Relaxed structures: Ba2NiSi3

In Ba2NiSi3, one Si atom in 18 (site 1 of 2) was replaced by Ga, Ge or Sb. All runs used one cell of 36 atoms, in which the atoms and the lattice relaxed.

Ba2NiSi3 (P-62m), relaxed in HSE06:
{"group": "P-62m", "cell": {"a": 11.389, "c": 3.901}, "sites": [["Ba", "3f", 0, 0.3831, 0], ["Ba", "3f", 0, 0.7138, 0], ["Ni", "1a", 0, 0, 0], ["Ni", "2c", "1/3", "2/3", 0], ["Si", "3g", 0, 0.1222, 0.5], ["Si", "6k", 0.221, 0.6831, 0.5]]}

Ba2NiSi3 (P-62m), relaxed in HSEsol:
{"group": "P-62m", "cell": {"a": 11.272, "c": 3.855}, "sites": [["Ba", "3f", 0, 0.2865, 0], ["Ba", "3f", 0, 0.6167, 0], ["Ni", "1a", 0, 0, 0], ["Ni", "2c", "1/3", "2/3", 0], ["Si", "3g", 0, 0.8769, 0.5], ["Si", "6k", 0.2204, 0.5369, 0.5]]}

Ga substituting for Si (site 1 of 2) in Ba2NiSi3 (P-62m), 1 in 18, relaxed in r2SCAN:
{"group": "Amm2", "cell": {"a": 7.795, "b": 19.777, "c": 11.48}, "sites": [["Ba", "4c", 0.247, 0, 0.2877], ["Ba", "4c", 0.2518, 0, 0.6144], ["Ba", "8f", 0.2488, 0.1904, 0.1908], ["Ba", "8f", 0.2508, 0.1434, 0.8561], ["Ga", "2a", 0, 0, 0.8669], ["Ni", "4c", 0.2524, 0, 0.0063], ["Ni", "8f", 0.2501, 0.1672, 0.4996], ["Si", "2b", 0.5, 0, 0.8818], ["Si", "4d", 0, 0.0611, 0.06], ["Si", "4d", 0, 0.1104, 0.4299], ["Si", "4d", 0, 0.16, 0.6206], ["Si", "4d", 0, 0.2313, 0.4513], ["Si", "4e", 0.5, 0.0613, 0.0637], ["Si", "4e", 0.5, 0.1108, 0.4272], ["Si", "4e", 0.5, 0.1586, 0.6195], ["Si", "4e", 0.5, 0.2313, 0.4519]]}

Ga substituting for Si (site 1 of 2) in Ba2NiSi3 (P-62m), 1 in 18, relaxed in PBEsol:
{"group": "Amm2", "cell": {"a": 7.718, "b": 19.43, "c": 11.273}, "sites": [["Ba", "4c", 0.2472, 0, 0.2875], ["Ba", "4c", 0.2528, 0, 0.613], ["Ba", "8f", 0.2488, 0.1909, 0.1914], ["Ba", "8f", 0.2513, 0.1434, 0.8564], ["Ga", "2a", 0, 0, 0.8632], ["Ni", "4c", 0.2518, 0, 0.0058], ["Ni", "8f", 0.25, 0.1672, 0.4997], ["Si", "2b", 0.5, 0, 0.8783], ["Si", "4d", 0, 0.0625, 0.062], ["Si", "4d", 0, 0.1094, 0.4276], ["Si", "4d", 0, 0.1591, 0.6236], ["Si", "4d", 0, 0.233, 0.4513], ["Si", "4e", 0.5, 0.0628, 0.065], ["Si", "4e", 0.5, 0.1096, 0.425], ["Si", "4e", 0.5, 0.1582, 0.6223], ["Si", "4e", 0.5, 0.2328, 0.4513]]}

Ga substituting for Si (site 1 of 2) in Ba2NiSi3 (P-62m), 1 in 18, relaxed in HSE06:
{"group": "Amm2", "cell": {"a": 7.813, "b": 19.723, "c": 11.453}, "sites": [["Ba", "4c", 0.2465, 0, 0.2864], ["Ba", "4c", 0.2519, 0, 0.6127], ["Ba", "8f", 0.2484, 0.1908, 0.1912], ["Ba", "8f", 0.2512, 0.143, 0.8568], ["Ga", "2a", 0, 0, 0.8664], ["Ni", "4c", 0.2527, 0, 0.0071], ["Ni", "8f", 0.2501, 0.1673, 0.4996], ["Si", "2b", 0.5, 0, 0.882], ["Si", "4d", 0, 0.0612, 0.0602], ["Si", "4d", 0, 0.1104, 0.4301], ["Si", "4d", 0, 0.16, 0.6207], ["Si", "4d", 0, 0.2313, 0.4514], ["Si", "4e", 0.5, 0.0614, 0.0636], ["Si", "4e", 0.5, 0.1109, 0.4267], ["Si", "4e", 0.5, 0.1583, 0.6193], ["Si", "4e", 0.5, 0.2313, 0.4522]]}

Ge substituting for Si (site 1 of 2) in Ba2NiSi3 (P-62m), 1 in 18, relaxed in r2SCAN:
{"group": "Amm2", "cell": {"a": 7.789, "b": 19.788, "c": 11.439}, "sites": [["Ba", "4c", 0.2498, 0, 0.2881], ["Ba", "4c", 0.2518, 0, 0.6157], ["Ba", "8f", 0.2499, 0.1909, 0.191], ["Ba", "8f", 0.2508, 0.1439, 0.8566], ["Ge", "2a", 0, 0, 0.8695], ["Ni", "4c", 0.2516, 0, 0.0032], ["Ni", "8f", 0.25, 0.1667, 0.4999], ["Si", "2b", 0.5, 0, 0.8796], ["Si", "4d", 0, 0.0609, 0.061], ["Si", "4d", 0, 0.1104, 0.4279], ["Si", "4d", 0, 0.1589, 0.6206], ["Si", "4d", 0, 0.2311, 0.4518], ["Si", "4e", 0.5, 0.0614, 0.0623], ["Si", "4e", 0.5, 0.1103, 0.4279], ["Si", "4e", 0.5, 0.1588, 0.6206], ["Si", "4e", 0.5, 0.2309, 0.4517]]}

Ge substituting for Si (site 1 of 2) in Ba2NiSi3 (P-62m), 1 in 18, relaxed in PBEsol:
{"group": "Amm2", "cell": {"a": 7.709, "b": 19.444, "c": 11.238}, "sites": [["Ba", "4c", 0.2498, 0, 0.2879], ["Ba", "4c", 0.2521, 0, 0.6146], ["Ba", "8f", 0.2499, 0.1913, 0.1914], ["Ba", "8f", 0.251, 0.1438, 0.8567], ["Ge", "2a", 0, 0, 0.8664], ["Ni", "4c", 0.2514, 0, 0.0031], ["Ni", "8f", 0.25, 0.1668, 0.5], ["Si", "2b", 0.5, 0, 0.8763], ["Si", "4d", 0, 0.0625, 0.0628], ["Si", "4d", 0, 0.1093, 0.4258], ["Si", "4d", 0, 0.1584, 0.6234], ["Si", "4d", 0, 0.2327, 0.4512], ["Si", "4e", 0.5, 0.0629, 0.0637], ["Si", "4e", 0.5, 0.1093, 0.4256], ["Si", "4e", 0.5, 0.1583, 0.6233], ["Si", "4e", 0.5, 0.2325, 0.451]]}

Ge substituting for Si (site 1 of 2) in Ba2NiSi3 (P-62m), 1 in 18, relaxed in HSE06:
{"group": "Amm2", "cell": {"a": 7.811, "b": 19.725, "c": 11.402}, "sites": [["Ba", "4c", 0.2498, 0, 0.2868], ["Ba", "4c", 0.252, 0, 0.6145], ["Ba", "8f", 0.2498, 0.1915, 0.1914], ["Ba", "8f", 0.2511, 0.1432, 0.8572], ["Ge", "2a", 0, 0, 0.8693], ["Ni", "4c", 0.2516, 0, 0.0033], ["Ni", "8f", 0.25, 0.1667, 0.4998], ["Si", "2b", 0.5, 0, 0.88], ["Si", "4d", 0, 0.0609, 0.0608], ["Si", "4d", 0, 0.1105, 0.4275], ["Si", "4d", 0, 0.1587, 0.6206], ["Si", "4d", 0, 0.2312, 0.4523], ["Si", "4e", 0.5, 0.0614, 0.0626], ["Si", "4e", 0.5, 0.1104, 0.4276], ["Si", "4e", 0.5, 0.1585, 0.6205], ["Si", "4e", 0.5, 0.231, 0.452]]}

Sb substituting for Si (site 1 of 2) in Ba2NiSi3 (P-62m), 1 in 18, relaxed in r2SCAN:
{"group": "Amm2", "cell": {"a": 7.787, "b": 19.845, "c": 11.499}, "sites": [["Ba", "4c", 0.2514, 0, 0.2898], ["Ba", "4c", 0.2579, 0, 0.6076], ["Ba", "8f", 0.2494, 0.191, 0.1915], ["Ba", "8f", 0.2538, 0.1456, 0.8563], ["Ni", "4c", 0.2497, 0, 0.0067], ["Ni", "8f", 0.2496, 0.1669, 0.4994], ["Sb", "2a", 0, 0, 0.8568], ["Si", "2b", 0.5, 0, 0.8818], ["Si", "4d", 0, 0.061, 0.0695], ["Si", "4d", 0, 0.1104, 0.4287], ["Si", "4d", 0, 0.1603, 0.6206], ["Si", "4d", 0, 0.2313, 0.4514], ["Si", "4e", 0.5, 0.0616, 0.063], ["Si", "4e", 0.5, 0.1106, 0.4277], ["Si", "4e", 0.5, 0.1588, 0.6198], ["Si", "4e", 0.5, 0.2305, 0.4514]]}

Sb substituting for Si (site 1 of 2) in Ba2NiSi3 (P-62m), 1 in 18, relaxed in PBEsol:
{"group": "Amm2", "cell": {"a": 7.709, "b": 19.514, "c": 11.282}, "sites": [["Ba", "4c", 0.2404, 0, 0.6062], ["Ba", "4c", 0.2483, 0, 0.2896], ["Ba", "8f", 0.2459, 0.1456, 0.8568], ["Ba", "8f", 0.2503, 0.1915, 0.192], ["Ni", "4c", 0.25, 0, 0.0064], ["Ni", "8f", 0.2505, 0.1668, 0.4996], ["Sb", "2b", 0.5, 0, 0.8542], ["Si", "2a", 0, 0, 0.8778], ["Si", "4d", 0, 0.0631, 0.0642], ["Si", "4d", 0, 0.1098, 0.4251], ["Si", "4d", 0, 0.1581, 0.6226], ["Si", "4d", 0, 0.2321, 0.4512], ["Si", "4e", 0.5, 0.0625, 0.0709], ["Si", "4e", 0.5, 0.1093, 0.4262], ["Si", "4e", 0.5, 0.1592, 0.6236], ["Si", "4e", 0.5, 0.2327, 0.4512]]}

Sb substituting for Si (site 1 of 2) in Ba2NiSi3 (P-62m), 1 in 18, relaxed in HSE06:
{"group": "Amm2", "cell": {"a": 7.811, "b": 19.768, "c": 11.451}, "sites": [["Ba", "4c", 0.2419, 0, 0.6069], ["Ba", "4c", 0.2482, 0, 0.2889], ["Ba", "8f", 0.2455, 0.1451, 0.8568], ["Ba", "8f", 0.2507, 0.1917, 0.1918], ["Ni", "4c", 0.251, 0, 0.0071], ["Ni", "8f", 0.2504, 0.1669, 0.4993], ["Sb", "2b", 0.5, 0, 0.8574], ["Si", "2a", 0, 0, 0.8826], ["Si", "4d", 0, 0.0617, 0.0633], ["Si", "4d", 0, 0.1105, 0.4275], ["Si", "4d", 0, 0.1585, 0.6198], ["Si", "4d", 0, 0.2304, 0.4512], ["Si", "4e", 0.5, 0.0609, 0.069], ["Si", "4e", 0.5, 0.1106, 0.4278], ["Si", "4e", 0.5, 0.1596, 0.6207], ["Si", "4e", 0.5, 0.2316, 0.4521]]}

Sb substituting for Si (site 1 of 2) in Ba2NiSi3 (P-62m), 1 in 18, relaxed in HSEsol:
{"group": "Amm2", "cell": {"a": 7.719, "b": 19.583, "c": 11.324}, "sites": [["Ba", "4c", 0.2406, 0, 0.6065], ["Ba", "4c", 0.2483, 0, 0.2893], ["Ba", "8f", 0.2455, 0.1453, 0.857], ["Ba", "8f", 0.2506, 0.1919, 0.192], ["Ni", "4c", 0.2508, 0, 0.0066], ["Ni", "8f", 0.2504, 0.1668, 0.4993], ["Sb", "2b", 0.5, 0, 0.8566], ["Si", "2a", 0, 0, 0.8812], ["Si", "4d", 0, 0.062, 0.0636], ["Si", "4d", 0, 0.1103, 0.4266], ["Si", "4d", 0, 0.1582, 0.6206], ["Si", "4d", 0, 0.2308, 0.4513], ["Si", "4e", 0.5, 0.0614, 0.0691], ["Si", "4e", 0.5, 0.1103, 0.4272], ["Si", "4e", 0.5, 0.1593, 0.6215], ["Si", "4e", 0.5, 0.2319, 0.4522]]}
